Relaxed structures: HgCr2Se4

One point defect at a time was put into HgCr2Se4: Cr vacancy; Se vacancy; Se-on-Hg antisite. The perfect cell has 28 atoms. Its lattice was held, and the atoms relaxed.

HgCr2Se4 (Fd-3m), spin-polarized, relaxed in r2SCAN:
{"group": "Fd-3m", "origin": 2, "cell": {"a": 10.828}, "sites": [["Cr", "16d", 0, 0, 0.5], ["Hg", "8a", 0.125, 0.125, 0.125], ["Se", "32e", 0.0154, 0.0154, 0.7346]]}

HgCr2Se4 (Fd-3m), spin-polarized, relaxed in PBEsol:
{"group": "Fd-3m", "origin": 2, "cell": {"a": 10.694}, "sites": [["Cr", "16d", 0, 0, 0.5], ["Hg", "8a", 0.125, 0.125, 0.125], ["Se", "32e", 0.0162, 0.0162, 0.7338]]}

A neutral Cr vacancy in HgCr2Se4 (Fd-3m), 28-atom cell, spin-polarized, relaxed in r2SCAN:
{"group": "P2/m", "cell": {"a": 7.656, "b": 7.656, "c": 10.828, "beta": 90.0}, "sites": [["Cr", "1b", 0, 0.5, 0], ["Cr", "1c", 0, 0, 0.5], ["Cr", "1e", 0.5, 0.5, 0], ["Cr", "4o", 0.2514, 0.2475, 0.2525], ["Hg", "2m", 0.2628, 0, 0.8762], ["Hg", "2n", 0.2423, 0.5, 0.6189], ["Se", "2m", 0.0274, 0, 0.2639], ["Se", "2m", 0.4644, 0, 0.2656], ["Se", "2n", 0.0323, 0.5, 0.2331], ["Se", "2n", 0.4726, 0.5, 0.2371], ["Se", "4o", 0.2424, 0.2201, 0.4814], ["Se", "4o", 0.2501, 0.2816, 0.0158]]}

A neutral Cr vacancy in HgCr2Se4 (Fd-3m), 28-atom cell, spin-polarized, relaxed in PBEsol:
{"group": "P2/m", "cell": {"a": 7.562, "b": 7.562, "c": 10.694, "beta": 90.0}, "sites": [["Cr", "1b", 0, 0.5, 0], ["Cr", "1c", 0, 0, 0.5], ["Cr", "1e", 0.5, 0.5, 0], ["Cr", "4o", 0.2549, 0.2464, 0.2546], ["Hg", "2m", 0.2589, 0, 0.8781], ["Hg", "2n", 0.2382, 0.5, 0.6179], ["Se", "2m", 0.0306, 0, 0.2649], ["Se", "2m", 0.4656, 0, 0.2647], ["Se", "2n", 0.0373, 0.5, 0.2326], ["Se", "2n", 0.4734, 0.5, 0.2369], ["Se", "4o", 0.2439, 0.2165, 0.4813], ["Se", "4o", 0.2496, 0.2835, 0.0182]]}

A neutral Se vacancy in HgCr2Se4 (Fd-3m), 28-atom cell, spin-polarized, relaxed in r2SCAN:
27
Lattice="-5.4139 0 5.4139 -5.4139 0 -5.4139 0 -10.8279 0" pbc="T T T"
Hg -5.387 -5.391 -5.387
Se -4.26 -1.301 -4.26
Cr -4.161 -9.584 -4.161
Cr -6.779 -1.429 -4.034
Se -3.948 -7.002 -3.948
Se -3.956 -9.347 -1.608
Se -1.558 -6.923 -1.558
Hg -1.624 -1.838 -1.624
Se -6.945 -1.542 -1.531
Cr -1.44 -9.414 -1.44
Cr -4.104 -6.748 -1.406
Cr -9.447 -1.429 -1.365
Se -4.198 -4.194 -1.265
Cr -6.747 -4.089 -1.333
Se -6.643 -6.623 -1.229
Hg -5.384 -10.796 0.03
Se -1.282 -9.738 1.078
Se -4.285 -6.649 1.129
Se -6.678 -4.194 1.216
Cr -6.82 -6.748 1.31
Cr -4.155 -4.132 1.259
Se -7.022 -9.347 1.458
Se -1.577 -3.941 1.49
Se -3.93 -1.588 1.484
Hg -2.751 -8.157 2.663
Se -3.924 -3.941 3.837
Se -4.336 -9.738 4.132

A neutral Se vacancy in HgCr2Se4 (Fd-3m), 28-atom cell, spin-polarized, relaxed in PBEsol:
27
Lattice="-5.3469 0 5.3469 -5.3469 0 -5.3469 0 -10.6939 0" pbc="T T T"
Hg -5.345 -5.346 -5.345
Se -4.204 -1.28 -4.204
Cr -4.101 -9.46 -4.101
Se -3.89 -6.921 -3.89
Se -3.902 -9.218 -1.592
Se -1.55 -6.865 -1.55
Hg -1.581 -1.783 -1.581
Se -6.881 -1.535 -1.534
Cr -1.419 -9.336 -1.419
Cr -4.048 -6.663 -1.387
Cr -6.659 -4.026 -1.312
Se -6.549 -6.522 -1.202
Se -4.142 -4.137 -1.242
Hg -5.34 -10.686 0.007
Se -1.251 -9.625 1.062
Se -4.239 -6.552 1.108
Se -6.589 -4.137 1.205
Cr -4.102 -4.074 1.245
Cr -6.734 -6.663 1.299
Cr -1.342 -1.408 1.342
Se -6.939 -9.218 1.445
Se -1.568 -3.888 1.482
Se -3.874 -1.573 1.473
Hg -2.716 -8.06 2.631
Se -3.865 -3.888 3.779
Cr -4.005 -1.408 4.005
Se -4.285 -9.625 4.096

A neutral Se-on-Hg antisite in HgCr2Se4 (Fd-3m), 28-atom cell, spin-polarized, relaxed in r2SCAN:
28
Lattice="-5.4139 0 5.4139 -5.4139 0 -5.4139 0 -10.8279 0" pbc="T T T"
Hg -5.417 -5.416 -5.409
Se -4.236 -1.169 -4.227
Cr -4.117 -9.492 -4.108
Cr -6.743 -1.317 -4.069
Se -3.912 -6.924 -3.903
Se -2.268 -3.142 -2.259
Se -3.95 -9.298 -1.555
Se -1.551 -6.909 -1.542
Se -6.954 -1.472 -1.532
Cr -1.421 -9.425 -1.412
Cr -4.087 -6.772 -1.359
Cr -6.829 -3.995 -1.406
Cr -9.492 -1.317 -1.321
Se -6.628 -6.55 -1.205
Se -4.283 -4.23 -1.16
Se -1.194 -1.152 -1.185
Hg -5.393 -0.02 0.03
Se -1.231 -9.62 1.134
Se -6.583 -4.23 1.14
Se -4.238 -6.61 1.185
Cr -6.782 -6.772 1.336
Cr -4.056 -4.07 1.367
Se -6.977 -9.298 1.473
Se -1.531 -3.866 1.498
Se -3.897 -1.523 1.525
Hg -2.711 -8.132 2.711
Se -3.925 -3.866 3.892
Se -4.289 -9.62 4.192

A neutral Se-on-Hg antisite in HgCr2Se4 (Fd-3m), 28-atom cell, spin-polarized, relaxed in PBEsol:
28
Lattice="-5.3469 0 5.3469 -5.3469 0 -5.3469 0 -10.6939 0" pbc="T T T"
Se -4.181 -1.156 -4.172
Cr -4.056 -9.376 -4.048
Cr -6.656 -1.303 -4.016
Se -3.859 -6.852 -3.85
Se -2.259 -3.097 -2.25
Se -3.886 -9.175 -1.54
Se -1.544 -6.832 -1.535
Se -6.876 -1.464 -1.521
Cr -1.396 -9.313 -1.387
Cr -6.747 -3.948 -1.391
Cr -4.037 -6.687 -1.345
Cr -9.372 -1.303 -1.3
Se -6.54 -6.461 -1.184
Se -1.16 -1.121 -1.151
Se -4.249 -4.19 -1.139
Hg -0.011 -5.348 -0.002
Hg -5.327 -0.016 0.029
Se -1.199 -9.511 1.119
Se -6.495 -4.19 1.107
Se -4.197 -6.517 1.159
Cr -6.701 -6.687 1.318
Cr -4.01 -4.015 1.345
Se -6.895 -9.175 1.47
Se -1.524 -3.806 1.482
Se -3.834 -1.507 1.521
Hg -2.684 -8.029 2.672
Se -3.874 -3.806 3.832
Se -4.237 -9.511 4.157
